Computed properties of Fe3Ni2Co3Ga2 (P4mm)

This crystal was built from Fe3Rh2Co3Ga2 (P4mm; itself made from CoFe by substitution) by replacing Rh by Ni.

We optimised the atoms and lattice with plane-wave PBE in VASP, keeping the symmetry. For comparison we relaxed it with the machine-learned potential MACE-MPA-0.

Computing times, on virtual CPUs of a shared server
Method | k-points | One run
PBE (VASP) | 11×11×2 | 3.1 min on 12 CPUs
MACE-MPA-0 | n/a | under 1 s on 1 CPU
One run is the wall time to compute the 10-atom cell from scratch, at fixed geometry with those k-points, plus any analysis of its bands, orbitals and charges, which differs between methods.

The density of states is a broadened average over interpolated bands, and can be 20% or more from the value at the Fermi level itself. Bulk Fe3Ni2Co3Ga2 was computed with parallel spins. At its relaxed geometry under PBE, one antiparallel start ends within 15 meV per magnetic atom, so the true order is left open.

data_Fe3Ni2Co3Ga2
_symmetry_space_group_name_H-M 'P4mm'
_symmetry_Int_Tables_number 99
_cell_length_a 2.906
_cell_length_b 2.906
_cell_length_c 13.974
_cell_angle_alpha 90
_cell_angle_beta 90
_cell_angle_gamma 90
loop_
_atom_site_label
_atom_site_fract_x
_atom_site_fract_y
_atom_site_fract_z
Fe1 0 0 0.0009
Fe2 0 0 0.1967
Fe3 0 0 0.6022
Co1 0.5 0.5 0.1012
Co2 0.5 0.5 0.6954
Co3 0.5 0.5 0.9048
Ga1 0 0 0.3993
Ga2 0 0 0.8008
Ni1 0.5 0.5 0.2969
Ni2 0.5 0.5 0.5018

Formation energy (eV/atom): PBE gives −0.146, MACE-MPA-0 gives −0.159
Spin moment per atom (μB): PBE gives 1.32
Volume per atom (Å³): PBE gives 11.80, MACE-MPA-0 gives 11.94
Bulk modulus (GPa): MACE-MPA-0 gives 176
Density of states at E_F (states/eV per atom): PBE gives 0.76

It has no band gap in PBE, and the states at the Fermi level are mainly Fe d and Ni d.

At 0 K, MACE-MPA-0 finds no imaginary vibration in a supercell of 40 atoms.